Relaxed structures: SiSn

In SiSn, every Sn atom was replaced by Ti, Ga or Ge. Each began in the structure of SiSn, and the atoms and the lattice relaxed within its symmetry.

SiTi (I-4m2), unstable to distortion according to a learned potential, relaxed in r2SCAN (VASP):
{"group": "I-4m2", "cell": {"a": 4.837, "c": 2.72}, "sites": [["Si", "2a", 0, 0, 0], ["Ti", "2c", 0, 0.5, 0.25]]}

SiTi (I-4m2), unstable to distortion according to a learned potential, relaxed in PBEsol (VASP):
{"group": "I-4m2", "cell": {"a": 4.796, "c": 2.69}, "sites": [["Si", "2a", 0, 0, 0], ["Ti", "2c", 0, 0.5, 0.25]]}

SiTi (I-4m2), unstable to distortion according to a learned potential, relaxed in LAK (VASP):
{"group": "I-4m2", "cell": {"a": 4.867, "c": 2.737}, "sites": [["Si", "2a", 0, 0, 0], ["Ti", "2c", 0, 0.5, 0.25]]}

SiGa (I-4m2), unstable to distortion according to a learned potential, relaxed in LAK (VASP):
{"group": "I-4m2", "cell": {"a": 5.008, "c": 2.713}, "sites": [["Ga", "2c", 0, 0.5, 0.25], ["Si", "2a", 0, 0, 0]]}

SiGe (I-4m2), unstable to distortion according to a learned potential, relaxed in LAK (VASP):
{"group": "I-4m2", "cell": {"a": 4.95, "c": 2.772}, "sites": [["Ge", "2c", 0, 0.5, 0.25], ["Si", "2a", 0, 0, 0]]}

SiGa (I-4m2), held on the lattice of SiSn, relaxed in r2SCAN (VASP):
{"group": "I-4m2", "cell": {"a": 5.32, "c": 3.044}, "sites": [["Ga", "2c", 0, 0.5, 0.25], ["Si", "2a", 0, 0, 0]]}

SiGa (I-4m2), held on the lattice of SiSn, relaxed in PBEsol (VASP):
{"group": "I-4m2", "cell": {"a": 5.3, "c": 2.992}, "sites": [["Ga", "2c", 0, 0.5, 0.25], ["Si", "2a", 0, 0, 0]]}

SiGa (I-4m2), held on the lattice of SiSn, relaxed in PBE (GPAW):
{"group": "I-4m2", "cell": {"a": 5.359, "c": 3.043}, "sites": [["Ga", "2c", 0, 0.5, 0.25], ["Si", "2a", 0, 0, 0]]}

SiGa (I-4m2), held on the lattice of SiSn, relaxed in LAK (VASP):
{"group": "I-4m2", "cell": {"a": 5.337, "c": 3.102}, "sites": [["Ga", "2c", 0, 0.5, 0.25], ["Si", "2a", 0, 0, 0]]}
